Relaxed structures: Te

In pure Te, every Te atom was replaced by S or Se. Each began in the structure of Te, and the atoms and the lattice relaxed within its symmetry.

Te (C2/m), unstable to distortion according to a learned potential, relaxed in r2SCAN (VASP):
{"group": "C2/m", "cell": {"a": 7.637, "b": 4.307, "c": 5.963, "beta": 90.94}, "sites": [["Te", "2a", 0, 0, 0], ["Te", "4i", 0.1898, 0.5, 0.6615]]}

Te (C2/m), unstable to distortion according to a learned potential, relaxed in PW91 (VASP):
{"group": "C2/m", "cell": {"a": 7.655, "b": 4.366, "c": 5.932, "beta": 90.55}, "sites": [["Te", "2a", 0, 0, 0], ["Te", "4i", 0.1859, 0.5, 0.6633]]}

S (C2/m), unstable to distortion according to a learned potential, relaxed in r2SCAN (VASP) (doubtful):
{"group": "C2/m", "cell": {"a": 7.096, "b": 3.531, "c": 4.828, "beta": 102.7}, "sites": [["S", "2a", 0, 0, 0], ["S", "4i", 0.2327, 0.5, 0.6335]]}

S (C2/m), unstable to distortion according to a learned potential, relaxed in PBE (GPAW):
{"group": "C2/m", "cell": {"a": 6.745, "b": 3.555, "c": 4.704, "beta": 97.62}, "sites": [["S", "2a", 0, 0, 0], ["S", "4i", 0.2169, 0.5, 0.6404]]}

S (C2/m), unstable to distortion according to a learned potential, relaxed in PW91 (VASP):
{"group": "C2/m", "cell": {"a": 6.76, "b": 3.554, "c": 4.712, "beta": 97.68}, "sites": [["S", "2a", 0, 0, 0], ["S", "4i", 0.217, 0.5, 0.6401]]}

Se (C2/m), unstable to distortion according to a learned potential, relaxed in r2SCAN (VASP):
{"group": "C2/m", "cell": {"a": 6.956, "b": 3.819, "c": 5.188, "beta": 92.67}, "sites": [["Se", "2a", 0, 0, 0], ["Se", "4i", 0.1991, 0.5, 0.655]]}

Se (C2/m), unstable to distortion according to a learned potential, relaxed in PW91 (VASP):
{"group": "C2/m", "cell": {"a": 6.949, "b": 3.87, "c": 5.189, "beta": 91.94}, "sites": [["Se", "2a", 0, 0, 0], ["Se", "4i", 0.195, 0.5, 0.6577]]}

Se (C2/m), unstable to distortion according to a learned potential, relaxed in LDA (CP2K):
{"group": "C2/m", "cell": {"a": 6.707, "b": 3.9, "c": 4.924, "beta": 90.14}, "sites": [["Se", "2a", 0, 0, 0], ["Se", "4i", 0.1809, 0.5, 0.6652]]}
